Relaxed structures: Mg3SSe2

Films of Mg3SSe2 with (10-10) faces were cut to different thicknesses. Each has the bulk's composition, and bare surfaces. Indices refer to the conventional cell of the ordered crystal (P-3m1). On the cubic axes of the simpler crystal in which S and Se aren't told apart, (10-10) is of the type {211}. The in-plane lattice was held at the bulk's, and all atoms relaxed.

The (10-10) surface of Mg3SSe2 (P-3m1), 6.6 Å film, relaxed in r2SCAN (VASP):
12
Lattice="3.8001 0 0 0 9.3102 0 0 0 18.4689" pbc="T T F"
Se 0 6.345 6.449
Mg 0 1.133 7.112
Mg 1.9 5.088 7.472
S 1.9 9.294 7.775
Se 0 3.229 8.375
Mg 0 7.572 8.657
Mg 1.9 1.738 9.812
Se 1.9 6.081 10.094
S 0 0.016 10.694
Mg 0 4.222 10.997
Mg 1.9 8.177 11.357
Se 1.9 2.965 12.02

The (10-10) surface of Mg3SSe2 (P-3m1), 6.6 Å film, relaxed in PBEsol (VASP):
12
Lattice="3.789 0 0 0 9.2834 0 0 0 18.4689" pbc="T T F"
Se 0 6.377 6.447
Mg 0 1.124 7.109
Mg 1.894 5.095 7.466
S 1.894 9.256 7.801
Se 0 3.248 8.35
Mg 0 7.543 8.691
Mg 1.894 1.74 9.778
Se 1.894 6.035 10.119
S 0 0.028 10.668
Mg 0 4.188 11.003
Mg 1.894 8.16 11.36
Se 1.894 2.906 12.022

The (10-10) surface of Mg3SSe2 (P-3m1), 9.8 Å film, relaxed in r2SCAN (VASP):
18
Lattice="3.8001 0 0 0 9.3102 0 0 0 21.7502" pbc="T T F"
Se 0 6.184 6.346
Mg 0 1.174 7.12
Mg 1.9 4.998 7.447
S 1.9 9.239 7.659
Se 0 3.152 8.524
Mg 0 7.535 8.496
Mg 1.9 1.412 9.83
Se 1.9 6.226 9.886
S 0 0 10.875
Mg 0 4.655 10.875
Se 1.9 3.084 11.864
Mg 1.9 7.898 11.92
Se 0 6.159 13.226
Mg 0 1.775 13.254
S 1.9 0.071 14.091
Mg 1.9 4.312 14.303
Mg 0 8.136 14.63
Se 0 3.126 15.405

The (10-10) surface of Mg3SSe2 (P-3m1), 9.8 Å film, relaxed in PBEsol (VASP):
18
Lattice="3.789 0 0 0 9.2834 0 0 0 21.7502" pbc="T T F"
Se 0 6.229 6.368
Mg 0 1.184 7.117
Mg 1.894 5.011 7.456
S 1.894 9.21 7.669
Se 0 3.175 8.516
Mg 0 7.544 8.551
Mg 1.894 1.415 9.807
Se 1.894 6.213 9.911
S 0 0 10.875
Mg 0 4.642 10.875
Se 1.894 3.07 11.839
Mg 1.894 7.868 11.943
Mg 0 1.74 13.2
Se 0 6.109 13.234
S 1.894 0.074 14.081
Mg 1.894 4.272 14.294
Mg 0 8.099 14.633
Se 0 3.054 15.383

The (10-10) surface of Mg3SSe2 (P-3m1), 13.1 Å film, relaxed in r2SCAN (VASP):
24
Lattice="3.8001 0 0 0 9.3102 0 0 0 25.0315" pbc="T T F"
Se 0 6.059 6.261
Mg 0 1.134 7.126
Mg 1.9 4.929 7.43
S 1.9 9.191 7.656
Mg 0 7.427 8.379
Se 0 3.102 8.548
Mg 1.9 1.419 9.842
Se 1.9 6.223 9.834
S 0 0.012 10.893
Mg 0 4.647 10.894
Se 1.9 3.073 11.93
Mg 1.9 7.892 11.967
Mg 0 1.418 13.065
Se 0 6.238 13.101
Mg 1.9 4.664 14.138
S 1.9 9.299 14.139
Se 0 3.087 15.198
Mg 0 7.891 15.19
Se 1.9 6.208 16.483
Mg 1.9 1.883 16.653
S 0 0.119 17.376
Mg 0 4.381 17.601
Mg 1.9 8.176 17.905
Se 1.9 3.252 18.771

The (10-10) surface of Mg3SSe2 (P-3m1), 13.1 Å film, relaxed in PBEsol (VASP):
24
Lattice="3.789 0 0 0 9.2834 0 0 0 25.0315" pbc="T T F"
Se 0 6.116 6.301
Mg 0 1.145 7.128
Mg 1.894 4.953 7.454
S 1.894 9.17 7.683
Se 0 3.128 8.547
Mg 0 7.445 8.46
Mg 1.894 1.431 9.822
Se 1.894 6.202 9.879
Mg 0 4.626 10.905
S 0 9.28 10.871
Se 1.894 3.051 11.927
Mg 1.894 7.88 11.981
Mg 0 1.403 13.051
Se 0 6.232 13.105
Mg 1.894 4.657 14.127
S 1.894 0.003 14.16
Se 0 3.081 15.153
Mg 0 7.853 15.209
Se 1.894 6.156 16.485
Mg 1.894 1.839 16.571
S 0 0.113 17.348
Mg 0 4.331 17.578
Mg 1.894 8.139 17.904
Se 1.894 3.167 18.73
